Relaxed structures: PrBi2O4I

Hydrostatic pressure was applied to PrBi2O4I. The atoms and the lattice relaxed at each pressure.

PrBi2O4I (P4/mmm), at 4 GPa, spin-polarized, relaxed in PBEsol:
{"group": "P4/mmm", "cell": {"a": 3.927, "c": 9.077}, "sites": [["Bi", "2h", 0.5, 0.5, 0.2739], ["I", "1b", 0, 0, 0.5], ["O", "4i", 0, 0.5, 0.1546], ["Pr", "1a", 0, 0, 0]]}

PrBi2O4I (P4/mmm), at 8 GPa, spin-polarized, relaxed in PBEsol:
{"group": "P4/mmm", "cell": {"a": 3.899, "c": 8.819}, "sites": [["Bi", "2h", 0.5, 0.5, 0.2803], ["I", "1b", 0, 0, 0.5], ["O", "4i", 0, 0.5, 0.1575], ["Pr", "1a", 0, 0, 0]]}

PrBi2O4I (P4/mmm), at 12 GPa, spin-polarized, relaxed in PBEsol:
{"group": "P4/mmm", "cell": {"a": 3.875, "c": 8.625}, "sites": [["Bi", "2h", 0.5, 0.5, 0.285], ["I", "1b", 0, 0, 0.5], ["O", "4i", 0, 0.5, 0.1596], ["Pr", "1a", 0, 0, 0]]}

PrBi2O4I (P4/mmm), at 16 GPa, spin-polarized, relaxed in PBEsol:
{"group": "P4/mmm", "cell": {"a": 3.853, "c": 8.473}, "sites": [["Bi", "2h", 0.5, 0.5, 0.2885], ["I", "1b", 0, 0, 0.5], ["O", "4i", 0, 0.5, 0.1611], ["Pr", "1a", 0, 0, 0]]}
